Relaxed structures: Pb2ZrTiO6

In Pb2ZrTiO6, every Pb atom was replaced by Mg, Sn or Ba. Each began in the structure of Pb2ZrTiO6, and the atoms and the lattice relaxed within its symmetry.

Sn2ZrTiO6 (Amm2), held on the lattice of Pb2ZrTiO6, relaxed in PBE (VASP):
{"group": "Amm2", "cell": {"a": 4.027, "b": 8.028, "c": 8.879}, "sites": [["O", "2a", 0, 0, 0.492], ["O", "2a", 0, 0, 0.9791], ["O", "2b", 0.5, 0, 0.2525], ["O", "2b", 0.5, 0, 0.7423], ["O", "4e", 0.5, 0.2385, 0.4877], ["Sn", "4d", 0, 0.2266, 0.333], ["Ti", "2b", 0.5, 0, 0.5482], ["Zr", "2b", 0.5, 0, 0.0346]]}
